Relaxed structures: InAlNSb

A uniaxial stress strained InAlNSb along [0001]. Positive strain is tensile. Indices refer to the conventional cell of the ordered crystal (P3m1). The atoms and the rest of the lattice relaxed, so that the only stress is the imposed one.

InAlNSb (P3m1), relaxed in PBE:
{"group": "P3m1", "cell": {"a": 3.94, "c": 6.609}, "sites": [["Al", "1a", 0, 0, 0.0758], ["In", "1b", "1/3", "2/3", 0.4445], ["N", "1a", 0, 0, 0.359], ["Sb", "1b", "1/3", "2/3", 0.8807]]}

InAlNSb (P3m1), -2% uniaxial strain along [0001], relaxed in PBE:
{"group": "P3m1", "cell": {"a": 3.963, "c": 6.477}, "sites": [["Al", "1a", 0, 0, 0.0738], ["In", "1b", "1/3", "2/3", 0.4428], ["N", "1a", 0, 0, 0.3617], ["Sb", "1b", "1/3", "2/3", 0.8817]]}

InAlNSb (P3m1), -1% uniaxial strain along [0001], relaxed in PBE:
{"group": "P3m1", "cell": {"a": 3.951, "c": 6.543}, "sites": [["Al", "1a", 0, 0, 0.0748], ["In", "1b", "1/3", "2/3", 0.4437], ["N", "1a", 0, 0, 0.3603], ["Sb", "1b", "1/3", "2/3", 0.8812]]}

InAlNSb (P3m1), +1% uniaxial strain along [0001], relaxed in PBE:
{"group": "P3m1", "cell": {"a": 3.929, "c": 6.675}, "sites": [["Al", "1a", 0, 0, 0.0768], ["In", "1b", "1/3", "2/3", 0.445], ["N", "1a", 0, 0, 0.3578], ["Sb", "1b", "1/3", "2/3", 0.8804]]}

InAlNSb (P3m1), +2% uniaxial strain along [0001], relaxed in PBE:
{"group": "P3m1", "cell": {"a": 3.919, "c": 6.741}, "sites": [["Al", "1a", 0, 0, 0.0777], ["In", "1b", "1/3", "2/3", 0.4455], ["N", "1a", 0, 0, 0.3566], ["Sb", "1b", "1/3", "2/3", 0.8802]]}

InAlNSb (P3m1), +2% uniaxial strain along [0001], other dimensions held, relaxed in PBE:
{"group": "P3m1", "cell": {"a": 3.94, "c": 6.741}, "sites": [["Al", "1a", 0, 0, 0.0774], ["In", "1b", "1/3", "2/3", 0.4451], ["N", "1a", 0, 0, 0.3564], ["Sb", "1b", "1/3", "2/3", 0.8811]]}
